Relaxed structures from a DFT study of N on O's site in ZnInGaO4 (R3m); ordered model, (3 Ga + 1 Zn)-coordinated O site

They can include metastable forms, forms that only their symmetry keeps from distorting, and reference structures, such as a clean host or a free molecule. Many lattices were held, and may come from another functional.

A supercell with the defect (9 Ga, 9 In, 1 N, 35 O and 9 Zn atoms, charge -1), relaxed in r2SCAN:
63
Lattice="-4.9757 -8.6182 0 -9.9514 0 0 3.3171 -3.8303 -8.603" pbc="T T T"
Zn -6.632 -3.828 -8.466
O -1.659 -10.449 -8.111
O -4.904 -4.829 -8.111
O 1.587 -4.828 -8.112
O -8.287 -10.529 -8.038
O -4.977 -10.53 -8.049
O -6.632 -7.662 -8.049
O -3.314 -7.658 -8.043
O -0.006 -7.655 -8.048
O -1.657 -4.794 -8.048
N -6.635 -3.832 -6.199
Ga -11.614 -10.576 -6.091
Ga -8.298 -10.538 -6.066
Ga -4.968 -10.535 -6.066
O -9.954 -9.575 -6.082
O -6.633 -9.576 -6.091
O -3.32 -9.574 -6.089
Ga -9.951 -7.663 -6.078
Ga -6.631 -7.654 -6.066
Ga -3.325 -7.666 -6.065
O -8.294 -6.71 -6.087
O -4.974 -6.708 -6.089
O -1.665 -6.708 -6.081
Ga -8.257 -4.769 -6.098
Ga -5.014 -4.772 -6.091
Ga -1.66 -4.788 -6.078
O -3.317 -3.835 -6.082
O -0.006 -3.83 -6.087
O -9.953 -7.658 -4.123
O -6.626 -7.669 -4.105
O -3.326 -7.667 -4.101
O -8.331 -4.81 -4.107
O -4.945 -4.819 -4.092
O -1.656 -4.792 -4.123
O -6.646 -1.874 -4.092
O -3.307 -1.91 -4.112
O -0.003 -1.904 -4.105
In -9.955 -9.575 -3.053
In -11.608 -6.702 -3.054
In -8.296 -6.7 -3.051
In -9.95 -3.835 -3.052
In -6.634 -3.831 -3.127
In -3.318 -3.834 -3.053
In -13.272 -9.57 -2.998
In -6.625 -9.571 -3.008
In -4.972 -6.709 -2.998
O -11.591 -8.596 -1.979
O -8.305 -8.609 -1.992
O -9.959 -5.75 -1.973
O -6.649 -5.729 -1.999
O -3.288 -5.741 -1.979
O -8.285 -2.894 -1.999
O -4.978 -2.875 -1.993
O -1.656 -2.888 -1.993
O -4.974 -8.618 -1.923
Zn -11.597 -8.612 -0.011
Zn -8.305 -8.612 -0.016
Zn -9.95 -5.743 -0.003
Zn -6.641 -5.729 -0.026
Zn -3.306 -5.736 -0.011
Zn -8.283 -2.886 -0.026
Zn -4.983 -2.876 -0.021
Zn -1.66 -2.884 -0.016

A supercell with the defect (25 Ga, 25 In, 1 N, 99 O and 25 Zn atoms, charge -1), relaxed in r2SCAN:
175
Lattice="-8.2929 -4.7879 8.603 0 9.5758 8.603 -8.2929 4.7879 -8.603" pbc="T T T"
Zn -8.293 4.788 -8.471
N -8.293 4.788 -6.226
Ga -9.914 3.852 -6.106
Ga -6.672 3.852 -6.106
Ga -8.293 6.66 -6.106
O -9.981 3.813 -4.105
O -6.605 3.813 -4.105
O -8.293 6.737 -4.105
In -13.266 1.916 -3.06
In -3.319 1.916 -3.06
In -8.293 4.788 -3.119
In -8.293 10.531 -3.06
In -9.952 1.92 -3.049
In -6.633 1.92 -3.049
In -11.606 4.784 -3.049
In -4.98 4.784 -3.049
In -9.946 7.659 -3.049
In -6.639 7.659 -3.049
O -11.62 2.867 -1.978
O -8.293 2.88 -1.989
O -4.966 2.867 -1.978
O -9.945 5.742 -1.989
O -6.64 5.742 -1.989
O -8.293 8.629 -1.978
Zn -11.609 2.873 -0.012
Zn -8.293 2.88 -0.024
Zn -4.977 2.873 -0.012
Zn -9.945 5.742 -0.024
Zn -6.641 5.742 -0.024
Zn -8.293 8.617 -0.012
O -13.261 1.919 0.551
O -9.946 1.919 0.556
O -6.64 1.919 0.556
O -3.325 1.919 0.551
O -11.604 4.791 0.556
O -8.293 4.788 0.563
O -4.982 4.791 0.556
O -9.951 7.654 0.556
O -6.635 7.654 0.556
O -8.293 10.525 0.551
Ga -11.616 -0.954 2.524
Ga -8.293 -0.958 2.535
Ga -4.97 -0.954 2.524
O -13.265 -0.003 2.505
O -9.949 0.004 2.519
O -6.636 0.004 2.519
O -3.321 -0.003 2.505
Ga -13.281 1.908 2.524
Ga -9.953 1.917 2.527
Ga -6.633 1.917 2.527
Ga -3.305 1.908 2.524
O -14.927 2.877 2.505
O -11.612 2.872 2.513
O -8.293 2.874 2.519
O -4.974 2.872 2.513
O -1.658 2.877 2.505
Ga -14.927 4.781 2.524
Ga -11.609 4.786 2.528
Ga -8.293 4.788 2.533
Ga -4.977 4.786 2.527
Ga -1.658 4.781 2.524
O -13.264 5.745 2.519
O -9.95 5.745 2.519
O -6.636 5.745 2.519
O -3.321 5.745 2.519
Ga -13.268 7.66 2.535
Ga -9.949 7.661 2.527
Ga -6.636 7.661 2.527
Ga -3.317 7.66 2.535
O -11.608 8.614 2.519
O -8.293 8.62 2.513
O -4.978 8.614 2.519
Ga -11.604 10.537 2.524
Ga -8.293 10.548 2.524
Ga -4.982 10.537 2.524
O -9.956 11.489 2.505
O -6.63 11.489 2.505
O -11.609 -0.955 4.478
O -8.293 -0.968 4.487
O -4.977 -0.955 4.478
O -13.267 1.916 4.481
O -9.95 1.919 4.484
O -6.636 1.919 4.484
O -3.319 1.916 4.481
O -14.924 4.787 4.478
O -11.605 4.787 4.484
O -8.293 4.788 4.49
O -4.98 4.787 4.484
O -1.662 4.787 4.478
O -13.277 7.666 4.487
O -9.948 7.657 4.484
O -6.637 7.657 4.484
O -3.308 7.666 4.487
O -11.608 10.531 4.478
O -8.293 10.531 4.481
O -4.978 10.531 4.478
In -9.953 -0.001 5.548
In -6.633 -0.001 5.548
In -13.27 5.745 5.548
In -3.316 5.745 5.548
In -11.61 8.619 5.548
In -4.976 8.619 5.548
In -8.293 -2.881 5.604
In -11.614 2.87 5.554
In -8.293 2.872 5.563
In -4.972 2.87 5.553
In -9.951 5.745 5.563
In -6.634 5.745 5.563
In -14.934 8.622 5.604
In -8.293 8.622 5.554
In -1.651 8.622 5.604
O -9.968 -1.904 6.608
O -6.618 -1.904 6.608
O -11.612 0.958 6.617
O -8.293 0.957 6.618
O -4.974 0.958 6.617
O -13.269 3.828 6.617
O -9.954 3.829 6.625
O -6.632 3.829 6.625
O -3.317 3.828 6.617
O -14.926 6.683 6.608
O -11.61 6.703 6.618
O -8.293 6.705 6.625
O -4.975 6.703 6.618
O -1.66 6.683 6.608
O -13.251 9.584 6.608
O -9.949 9.577 6.617
O -6.636 9.577 6.617
O -3.335 9.585 6.608
Zn -9.964 -1.9 8.585
Zn -6.622 -1.9 8.585
Zn -11.618 0.961 8.589
Zn -8.293 0.956 8.594
Zn -4.968 0.961 8.589
Zn -13.269 3.822 8.589
Zn -9.952 3.83 8.602
Zn -6.633 3.83 8.602
Zn -3.316 3.822 8.589
Zn -14.92 6.685 8.585
Zn -11.611 6.704 8.594
Zn -8.293 6.704 8.602
Zn -4.975 6.704 8.594
Zn -1.665 6.685 8.585
Zn -13.25 9.579 8.585
Zn -9.944 9.581 8.589
Zn -6.641 9.581 8.589
Zn -3.336 9.579 8.585
O -8.293 -2.78 9.084
O -14.847 8.572 9.084
O -1.739 8.572 9.084
O -9.96 0.021 9.156
O -6.625 0.021 9.156
O -11.612 2.871 9.163
O -8.293 2.872 9.162
O -4.973 2.871 9.163
O -13.255 5.727 9.156
O -9.952 5.745 9.162
O -6.634 5.745 9.162
O -3.331 5.727 9.156
O -11.587 8.615 9.156
O -8.293 8.621 9.163
O -4.999 8.615 9.156
O -8.293 0.959 11.121
Ga -8.293 2.874 11.142
O -9.952 3.83 11.108
O -6.634 3.83 11.108
Ga -9.95 5.745 11.142
Ga -6.635 5.745 11.142
O -11.608 6.702 11.121
O -8.293 6.703 11.108
O -4.977 6.702 11.121
O -8.293 2.886 13.095
O -9.94 5.739 13.095
O -6.646 5.739 13.095
O -8.293 4.788 15.279

A supercell with the defect (9 Ga, 9 In, 1 N, 35 O and 9 Zn atoms, charge -1), relaxed in HSE06:
63
Lattice="-4.9688 -8.6062 0 -9.9376 0 0 3.3125 -3.825 -8.6122" pbc="T T T"
Zn -6.622 -3.823 -8.48
O -4.969 -10.515 -8.056
O -1.657 -10.438 -8.117
O -6.623 -7.651 -8.056
O -0.004 -7.645 -8.055
O -4.9 -4.821 -8.117
O -1.655 -4.786 -8.055
O 1.588 -4.82 -8.119
O -8.276 -10.515 -8.044
O -3.309 -7.647 -8.05
N -6.626 -3.827 -6.193
Ga -11.598 -10.564 -6.098
Ga -8.287 -10.523 -6.074
Ga -4.961 -10.521 -6.074
O -9.94 -9.562 -6.088
O -6.624 -9.563 -6.096
O -3.315 -9.561 -6.094
Ga -9.937 -7.653 -6.086
Ga -3.32 -7.655 -6.074
Ga -6.622 -7.643 -6.074
O -8.283 -6.701 -6.093
O -4.967 -6.699 -6.094
O -1.662 -6.698 -6.087
Ga -8.244 -4.761 -6.105
Ga -5.009 -4.764 -6.098
Ga -1.658 -4.781 -6.086
O -3.312 -3.83 -6.087
O -0.006 -3.824 -6.093
O -6.618 -7.658 -4.113
O -3.32 -7.655 -4.109
O -9.939 -7.647 -4.13
O -8.319 -4.804 -4.111
O -4.937 -4.812 -4.095
O -1.654 -4.785 -4.13
O -6.635 -1.871 -4.095
O -3.303 -1.908 -4.119
O -0.003 -1.903 -4.113
In -9.941 -9.562 -3.066
In -11.591 -6.693 -3.067
In -8.284 -6.691 -3.065
In -9.936 -3.83 -3.065
In -6.625 -3.826 -3.143
In -3.313 -3.829 -3.066
In -13.253 -9.557 -3.014
In -6.615 -9.558 -3.025
In -4.965 -6.701 -3.014
O -11.575 -8.584 -1.998
O -8.292 -8.598 -2.012
O -9.945 -5.743 -1.991
O -6.638 -5.722 -2.018
O -3.283 -5.733 -1.998
O -8.274 -2.889 -2.018
O -4.97 -2.87 -2.011
O -1.654 -2.883 -2.012
O -4.967 -8.606 -1.947
Zn -11.582 -8.601 -0.022
Zn -8.292 -8.601 -0.027
Zn -9.936 -5.736 -0.014
Zn -6.631 -5.721 -0.037
Zn -3.303 -5.729 -0.022
Zn -8.271 -2.881 -0.037
Zn -4.975 -2.871 -0.032
Zn -1.658 -2.88 -0.027

A supercell with the defect (9 Ga, 9 In, 1 N, 35 O and 9 Zn atoms, charge -1), relaxed in PBEsol:
63
Lattice="-4.9748 -8.6167 0 -9.9497 0 0 3.3166 -3.8296 -8.5971" pbc="T T T"
Zn -6.63 -3.827 -8.46
O -4.976 -10.528 -8.051
O -1.658 -10.443 -8.112
O -6.631 -7.66 -8.051
O -0.005 -7.654 -8.05
O -4.9 -4.829 -8.112
O -1.657 -4.792 -8.05
O 1.584 -4.828 -8.115
O -8.286 -10.527 -8.041
O -3.313 -7.656 -8.045
N -6.634 -3.832 -6.22
Ga -11.612 -10.576 -6.093
Ga -8.296 -10.536 -6.067
Ga -4.967 -10.533 -6.066
O -9.952 -9.575 -6.082
O -6.631 -9.575 -6.094
O -3.319 -9.574 -6.092
Ga -9.949 -7.663 -6.08
Ga -6.63 -7.653 -6.066
Ga -3.324 -7.665 -6.066
O -8.292 -6.709 -6.087
O -4.974 -6.707 -6.091
O -1.664 -6.707 -6.084
Ga -8.254 -4.767 -6.101
Ga -5.014 -4.77 -6.092
Ga -1.659 -4.787 -6.08
O -3.317 -3.834 -6.081
O -0.005 -3.829 -6.087
O -9.952 -7.657 -4.125
O -6.624 -7.669 -4.105
O -3.326 -7.666 -4.102
O -8.324 -4.807 -4.11
O -4.949 -4.817 -4.093
O -1.656 -4.791 -4.125
O -6.645 -1.879 -4.094
O -3.305 -1.909 -4.112
O -0.003 -1.903 -4.105
In -9.953 -9.575 -3.057
In -11.606 -6.701 -3.057
In -8.294 -6.699 -3.056
In -9.948 -3.835 -3.056
In -6.633 -3.83 -3.12
In -3.318 -3.833 -3.057
In -13.27 -9.569 -2.999
In -6.623 -9.569 -3.007
In -4.972 -6.709 -2.999
O -11.588 -8.595 -1.984
O -8.305 -8.607 -1.997
O -9.956 -5.749 -1.978
O -6.648 -5.729 -2
O -3.288 -5.739 -1.984
O -8.285 -2.894 -2
O -4.976 -2.874 -1.995
O -1.656 -2.889 -1.996
O -4.973 -8.616 -1.921
Zn -11.595 -8.61 -0.018
Zn -8.304 -8.61 -0.023
Zn -9.948 -5.742 -0.01
Zn -6.641 -5.728 -0.029
Zn -3.305 -5.735 -0.017
Zn -8.282 -2.885 -0.029
Zn -4.981 -2.875 -0.025
Zn -1.659 -2.885 -0.022
